Relaxed structures: Zr3TiPd12

In Zr3TiPd12, every Zr atom was replaced by Sc, Nb or Hf. Each began in the structure of Zr3TiPd12, and the atoms and the lattice relaxed within its symmetry.

Zr3TiPd12 (P-3m1), relaxed in r2SCAN+D3(BJ)-ATM:
{"group": "P-3m1", "cell": {"a": 5.598, "c": 9.181}, "sites": [["Pd", "3e", 0, 0.5, 0], ["Pd", "3f", 0, 0.5, 0.5], ["Pd", "6i", 0.168, 0.336, 0.7466], ["Ti", "1b", 0, 0, 0.5], ["Zr", "1a", 0, 0, 0], ["Zr", "2d", "1/3", "2/3", 0.2512]]}

Sc3TiPd12 (P-3m1), relaxed in PBEsol:
{"group": "P-3m1", "cell": {"a": 5.552, "c": 9.066}, "sites": [["Pd", "3e", 0, 0.5, 0], ["Pd", "3f", 0, 0.5, 0.5], ["Pd", "6i", 0.168, 0.3359, 0.746], ["Sc", "1a", 0, 0, 0], ["Sc", "2d", "1/3", "2/3", 0.2484], ["Ti", "1b", 0, 0, 0.5]]}

Sc3TiPd12 (P-3m1), relaxed in HSE06:
{"group": "P-3m1", "cell": {"a": 5.603, "c": 9.13}, "sites": [["Pd", "3e", 0, 0.5, 0], ["Pd", "3f", 0, 0.5, 0.5], ["Pd", "6i", 0.1669, 0.3339, 0.7451], ["Sc", "1a", 0, 0, 0], ["Sc", "2d", "1/3", "2/3", 0.2485], ["Ti", "1b", 0, 0, 0.5]]}

TiNb3Pd12 (P-3m1), relaxed in PBEsol:
{"group": "P-3m1", "cell": {"a": 5.492, "c": 9.118}, "sites": [["Nb", "1a", 0, 0, 0], ["Nb", "2d", "1/3", "2/3", 0.2522], ["Pd", "3e", 0, 0.5, 0], ["Pd", "3f", 0, 0.5, 0.5], ["Pd", "6i", 0.1662, 0.3323, 0.7491], ["Ti", "1b", 0, 0, 0.5]]}

TiNb3Pd12 (P-3m1), relaxed in HSE06:
{"group": "P-3m1", "cell": {"a": 5.499, "c": 9.21}, "sites": [["Nb", "1a", 0, 0, 0], ["Nb", "2d", "1/3", "2/3", 0.2529], ["Pd", "3e", 0, 0.5, 0], ["Pd", "3f", 0, 0.5, 0.5], ["Pd", "6i", 0.1657, 0.3314, 0.7493], ["Ti", "1b", 0, 0, 0.5]]}

Hf3TiPd12 (P-3m1), relaxed in PBEsol:
{"group": "P-3m1", "cell": {"a": 5.561, "c": 9.104}, "sites": [["Hf", "1a", 0, 0, 0], ["Hf", "2d", "1/3", "2/3", 0.2508], ["Pd", "3e", 0, 0.5, 0], ["Pd", "3f", 0, 0.5, 0.5], ["Pd", "6i", 0.168, 0.3361, 0.7472], ["Ti", "1b", 0, 0, 0.5]]}

Hf3TiPd12 (P-3m1), relaxed in r2SCAN+D3(BJ)-ATM:
{"group": "P-3m1", "cell": {"a": 5.581, "c": 9.142}, "sites": [["Hf", "1a", 0, 0, 0], ["Hf", "2d", "1/3", "2/3", 0.2508], ["Pd", "3e", 0, 0.5, 0], ["Pd", "3f", 0, 0.5, 0.5], ["Pd", "6i", 0.1677, 0.3355, 0.7473], ["Ti", "1b", 0, 0, 0.5]]}

Hf3TiPd12 (P-3m1), relaxed in HSE06:
{"group": "P-3m1", "cell": {"a": 5.592, "c": 9.171}, "sites": [["Hf", "1a", 0, 0, 0], ["Hf", "2d", "1/3", "2/3", 0.251], ["Pd", "3e", 0, 0.5, 0], ["Pd", "3f", 0, 0.5, 0.5], ["Pd", "6i", 0.1676, 0.3352, 0.747], ["Ti", "1b", 0, 0, 0.5]]}

TiNb3Pd12 (P-3m1), held on the lattice of Zr3TiPd12, relaxed in r2SCAN:
{"group": "P-3m1", "cell": {"a": 5.612, "c": 9.206}, "sites": [["Nb", "1a", 0, 0, 0], ["Nb", "2d", "1/3", "2/3", 0.2524], ["Pd", "3e", 0, 0.5, 0], ["Pd", "3f", 0, 0.5, 0.5], ["Pd", "6i", 0.1655, 0.331, 0.7493], ["Ti", "1b", 0, 0, 0.5]]}

TiNb3Pd12 (P-3m1), held on the lattice of Zr3TiPd12, relaxed in PBEsol:
{"group": "P-3m1", "cell": {"a": 5.573, "c": 9.134}, "sites": [["Nb", "1a", 0, 0, 0], ["Nb", "2d", "1/3", "2/3", 0.2523], ["Pd", "3e", 0, 0.5, 0], ["Pd", "3f", 0, 0.5, 0.5], ["Pd", "6i", 0.1659, 0.3317, 0.7494], ["Ti", "1b", 0, 0, 0.5]]}

TiNb3Pd12 (P-3m1), held on the lattice of Zr3TiPd12, relaxed in HSE06:
{"group": "P-3m1", "cell": {"a": 5.599, "c": 9.199}, "sites": [["Nb", "1a", 0, 0, 0], ["Nb", "2d", "1/3", "2/3", 0.2531], ["Pd", "3e", 0, 0.5, 0], ["Pd", "3f", 0, 0.5, 0.5], ["Pd", "6i", 0.1651, 0.3302, 0.7496], ["Ti", "1b", 0, 0, 0.5]]}
